Computed properties of InAl3As3Bi (P3m1)

This crystal was derived from InAl3As3Sb (P3m1; itself made from AlAs by substitution) by replacing Sb by Bi.

r2SCAN: meta-GGA DFT (our DFT code), gave the structure
HSE06: hybrid DFT (VASP), at the r2SCAN geometry

Computing times, on virtual CPUs of a shared AMD EPYC server
Method | k-points | One run
r2SCAN (our DFT code) | 7×7×2 | 39 s on 1 CPU
LAK (VASP) | 7×7×2 | not given
B3LYP (VASP) | 4×4×1 | not given
HSE06 (VASP) | 4×4×1 | not given
One run is the wall time to compute the 8-atom cell from scratch, at fixed geometry with those k-points, plus any analysis of its bands, orbitals and charges, which differs between methods.

Spin-orbit coupling is left out of the properties listed below, though the crystal holds Bi. For the thermal conductivity, force constants were fitted to randomly displaced supercells, with k-meshes of their own, for the phonons' Boltzmann equation with three-phonon, four-phonon and isotope scattering. The crystal is perfect, ordered and at its 0 K volume, and conduction and scattering by electrons are left out. With r2SCAN or PBEsol, half of about 90 measured crystals came within a fifth and nine in ten within a factor of 2, not counting the softest and most anharmonic, for which no value is given. Where a gap was too narrow for Born charges, long-range dipole forces are left out, which in tests changed a value by up to about 10%. A random alloy can conduct several times less than an ordered one, and tens of times less if its masses differ widely. A learned potential lacks long-range dipole forces, and is typically 10 to 25% from DFT.

Method | Band gap (eV) | Formation energy (eV/atom) | Volume per atom (Å³) | Mean lattice thermal conductivity at 300 K (W/(m K))
r2SCAN | 0.16 | −0.352 | 26.40 | 17.7
HSE06 | 0.42 | n/a | n/a | n/a

The r2SCAN gap is so narrow that the bands may be crossed or inverted. The machine-learned potential PET-OMat-S disagrees on the mean lattice thermal conductivity at 300 K, giving 9.7 W/(m K). The hybrid B3LYP in the program VASP disagrees on the band gap, giving 0.79 eV.

At 0 K, r2SCAN finds no imaginary vibration at the zone centre.

The crystal is trigonal (P3m1). Its primitive cell in fractional coordinates:
a, b, c = 4.195, 4.195, 13.857 Å; α, β, γ = 90°, 90°, 120°
Al 0.6667 0.3333 0.002
Al 0 0 0.2347
Al 0.6667 0.3333 0.5102
As 0.6667 0.3333 0.1809
As 0.6667 0.3333 0.6872
As 0 0 0.9483
In 0 0 0.7568
Bi 0 0 0.4319